Relaxed structures: Sn3GeO8

In Sn3GeO8, every Sn atom was replaced by Si or Hf. Each began in the structure of Sn3GeO8, and the atoms and the lattice relaxed within its symmetry.

Sn3GeO8 (R-3), relaxed in PBEsol (VASP):
{"group": "R-3", "cell": {"a": 7.024, "c": 8.869}, "sites": [["Ge", "3b", 0, 0, 0.5], ["O", "6c", 0, 0, 0.1479], ["O", "18f", 0.0515, 0.2591, 0.61], ["Sn", "9d", 0, 0.5, 0.5]]}

Si3GeO8 (R-3), relaxed in PBEsol (VASP):
{"group": "R-3", "cell": {"a": 6.467, "c": 7.642}, "sites": [["Ge", "3b", 0, 0, 0.5], ["O", "6c", 0, 0, 0.1639], ["O", "18f", 0.0389, 0.2833, 0.6172], ["Si", "9d", 0, 0.5, 0.5]]}

Hf3GeO8 (R-3), unstable to distortion according to a learned potential, relaxed in PBEsol (VASP):
{"group": "R-3", "cell": {"a": 7.001, "c": 8.979}, "sites": [["Ge", "3b", 0, 0, 0.5], ["Hf", "9d", 0, 0.5, 0.5], ["O", "6c", 0, 0, 0.1565], ["O", "18f", 0.0666, 0.4755, 0.274]]}
